Computed properties of SrZrZn4Sb4 (P2/m)

The starting structure is that of EuCd2Sb2 (P-3m1), with Eu replaced by equal parts of Sr and Zr and Cd replaced by Zn in one ordered arrangement.

Method
The geometry is from PBEsol (VASP, 450 eV cutoff) under symmetry constraints. Values from the machine-learned potential PET-OMat-S follow a separate relaxation.

Computing times, on virtual CPUs of a shared server
Method | k-points | One run
PBEsol (VASP) | 5×7×4 | 4.4 min on 1 CPU
revTPSS (VASP) | 5×7×4 | 4.3 min on 6 CPUs
PET-OMat-S | n/a | under 1 s on 1 CPU
One run is the wall time to compute the 10-atom cell from scratch, at fixed geometry with those k-points, plus any analysis of its bands, orbitals and charges, which differs between methods.

A machine-learned potential finds that this structure, once disturbed, distorts and gains at least 8 meV per atom. The density of states is a broadened average over interpolated bands, and can be 20% or more from the value at the Fermi level itself.

Structure
The crystal is monoclinic (P2/m). Its primitive cell in POSCAR format:
SrZrZn4Sb4
1.0
6.9593 0 -0.0068
0 4.488 0
-0.1084 0 7.7404
Zn Sr Zr Sb
4 1 1 4
Direct
0.3787 0 0.3422
0.6741 0.5 0.1652
0.3259 0.5 0.8348
0.6213 0 0.6578
0 0 0
0 0.5 0.5
0.7672 0 0.3474
0.2784 0.5 0.1875
0.7216 0.5 0.8125
0.2328 0 0.6526

Properties
Formation energy (eV/atom): PBEsol gives −0.235, PET-OMat-S gives −0.257
Volume per atom (Å³): PBEsol gives 24.18, PET-OMat-S gives 25.53
Bulk modulus (GPa): PET-OMat-S gives 50
Density of states at E_F (states/eV per atom): PBEsol gives 0.45

It has no band gap in PBEsol.

Stability
At 0 K, PET-OMat-S finds it unstable, with imaginary vibration in a supercell of 80 atoms (down to 53i cm⁻¹).